Computed properties of BaAg2AlSe4 (I222)

The starting structure is a calculated one from the Alexandria database (agm004774187).

PBEsol: plane-wave DFT (GPAW), gave the structure
HSE06: hybrid DFT (VASP), at the PBEsol geometry
PET-OMat-S: machine-learned potential, relaxed for itself
r2SCAN: meta-GGA DFT (VASP), relaxed for itself

Computing times, on virtual CPUs of a shared Intel Xeon server
Method | k-points | One run
PBEsol (GPAW) | 7×7×7 | 2.4 min on 6 CPUs
r2SCAN (VASP) | 7×7×7 | not given
r2SCAN-L (VASP) | 7×7×7 | not given
HSE06 (VASP) | 6×6×6 | not given
HSEsol (VASP) | 6×6×6 | not given
PET-OMat-S | n/a | under 1 s on 1 CPU
One run is the wall time to compute the 8-atom cell from scratch, at fixed geometry with those k-points, plus any analysis of its bands, orbitals and charges, which differs between methods. HSE06 (VASP) takes its exact exchange from every second k-point along each axis. HSEsol (VASP) takes its exact exchange from every second k-point along each axis.

HSE06 tends to make a metal's bands too wide and its moments too large, so a GGA is often nearer to measurement. The density of states is a broadened average over interpolated bands, and can be 20% or more from the value at the Fermi level itself.

Orthorhombic, I222 (No. 23), with a = 6.968 Å, b = 7.124 Å, c = 8.056 Å
Al 2d (0, 1/2, 0)
Se 8k (0.198, 0.299, 0.167)
Ag 4i (0, 0, 0.312)
Ba 2b (1/2, 0, 0)

At 0 K, PET-OMat-S finds no imaginary vibration in a supercell of 64 atoms.

Formation energy (eV/atom): PBEsol gives −0.827, PET-OMat-S gives −0.862, r2SCAN gives −1.015
Volume per atom (Å³): PBEsol gives 24.99, PET-OMat-S gives 26.69, r2SCAN gives 25.95
Bulk modulus (GPa): PET-OMat-S gives 38
Density of states at E_F (states/eV per atom): PBEsol gives 0.34, HSE06 gives 0.27, r2SCAN gives 0.35

It has no band gap in PBEsol, and the states at the Fermi level are mainly Se p and Ag d. It has none in HSE06 or HSEsol either.